Monoclinic Ta4IrPdNi2Si8 from first principles

This crystal was derived from Hf2PdNiSi4 (Pm; itself made from NiSi by substitution) by replacing Hf by Ta, then replacing 50% of the Pd by Ir in an ordered pattern.

VASP relaxed the cell in r2SCAN, with PBE PAW potentials (Si, Ni, Pd, Ta_pv, Ir), a 450 eV cutoff, Gaussian smearing of 0.1 eV. A copy was also relaxed with PBEsol (VASP) and the machine-learned potential MACE-MPA-0.

Computing times, on virtual CPUs of a shared Intel Xeon server
Method | k-points | One run
r2SCAN (VASP) | 6×6×6 | not given
r2SCAN (GPAW) | 6×6×6 | 20 min on 8 CPUs
PBEsol (VASP) | 6×6×6 | not given
MACE-MPA-0 | n/a | under 1 s on 1 CPU
One run is the wall time to compute the 16-atom cell from scratch, at fixed geometry with those k-points, plus any analysis of its bands, orbitals and charges, which differs between methods.

The properties listed below are for a state with no moment on Ni. The density of states is a broadened average over interpolated bands, and can be 20% or more from the value at the Fermi level itself.

Formation energy (eV/atom): r2SCAN gives −0.360, PBEsol gives −0.446, MACE-MPA-0 gives −0.398
Volume per atom (Å³): r2SCAN gives 14.49, PBEsol gives 14.30, MACE-MPA-0 gives 14.64
Bulk modulus (GPa): MACE-MPA-0 gives 148
Density of states within 0.4 eV of E_F (states/eV per atom): r2SCAN gives 0.39, PBEsol gives 0.41

It has no band gap in r2SCAN.

At 0 K, MACE-MPA-0 finds no imaginary vibration in a supercell of 64 atoms. Its r2SCAN energy of mixing from Ta2PdNiSi4 and Ta2IrNiSi4 in the Pm structure is +9 meV/atom.

The crystal is monoclinic (Cm). Its primitive cell in POSCAR format:
Ta4IrPdNi2Si8
1.0
0 -5.879 0
5.9422 -2.9395 0.0075
0.0092 2.9395 6.6375
Si Ni Ir Pd Ta
8 2 1 1 4
Direct
0.5909 0.8331 0.5149
0.0932 0.8338 0.5202
0.1209 0.1652 0.4177
0.6316 0.1652 0.4177
0.0798 0.3232 0.9828
0.5831 0.3226 0.9887
0.691 0.6868 0.0732
0.1953 0.6868 0.0732
0.3413 0.9981 0.1807
0.8474 0.9833 0.1781
0.6653 0.4936 0.3241
0.1643 0.4932 0.3218
0.1011 0.5007 0.7014
0.5996 0.5007 0.7014
0.399 0.0068 0.8021
0.8963 0.0068 0.8021